Relaxed structures: Cs2PtF6

One point defect at a time was put into Cs2PtF6: F vacancy; Pt vacancy. The perfect cell has 36 atoms. Its lattice was held, and the atoms relaxed.

A neutral F vacancy in Cs2PtF6 (Fm-3m), 36-atom cell, spin-polarized, relaxed in PBEsol (GPAW):
{"group": "P4mm", "cell": {"a": 8.971, "c": 8.971}, "sites": [["Cs", "4d", 0.2442, 0.2442, 0.7523], ["Cs", "4d", 0.256, 0.256, 0.2467], ["F", "1a", 0, 0, 0.2211], ["F", "1a", 0, 0, 0.7877], ["F", "1b", 0.5, 0.5, 0.2224], ["F", "2c", 0, 0.5, 0.2868], ["F", "2c", 0, 0.5, 0.7201], ["F", "4e", 0, 0.2167, 0.0046], ["F", "4e", 0, 0.2833, 0.5031], ["F", "4f", 0.2169, 0.5, 0.5044], ["F", "4f", 0.2815, 0.5, 0.9824], ["Pt", "1a", 0, 0, 0.0052], ["Pt", "1b", 0.5, 0.5, 0.9858], ["Pt", "2c", 0, 0.5, 0.5035]]}

A neutral Pt vacancy in Cs2PtF6 (Fm-3m), 36-atom cell, spin-polarized, relaxed in PBEsol (GPAW):
35
Lattice="0 0 8.9708 8.9708 0 0 0 8.9708 0" pbc="T T T"
F 7.027 0.465 0.01
F 8.385 1.936 0.01
F 4.409 2.555 0.01
F 2.529 4.462 0.01
Pt 4.465 4.478 0.01
F 6.397 4.508 0.01
F 4.524 6.405 0.01
F 0.661 8.399 0.01
F 2.591 8.7 0.01
F 4.474 4.48 1.93
Cs 1.84 1.855 2.019
Cs 6.842 6.963 2.143
F 0.153 8.551 2.133
Cs 6.644 2.231 2.248
Cs 2.264 6.686 2.233
F 8.916 4.471 2.561
F 4.444 8.964 2.565
F 6.376 0.058 4.495
F 4.349 1.915 4.495
F 8.845 2.537 4.495
F 1.865 4.378 4.495
Pt 8.92 4.467 4.495
F 6.998 4.565 4.495
F 0.016 6.387 4.495
F 4.537 7.042 4.495
F 2.517 8.895 4.495
Pt 4.442 8.969 4.495
F 8.916 4.471 6.429
F 4.444 8.964 6.425
Cs 6.644 2.231 6.742
Cs 2.264 6.686 6.757
Cs 6.842 6.963 6.847
F 0.153 8.551 6.857
Cs 1.84 1.855 6.971
F 4.474 4.48 7.06
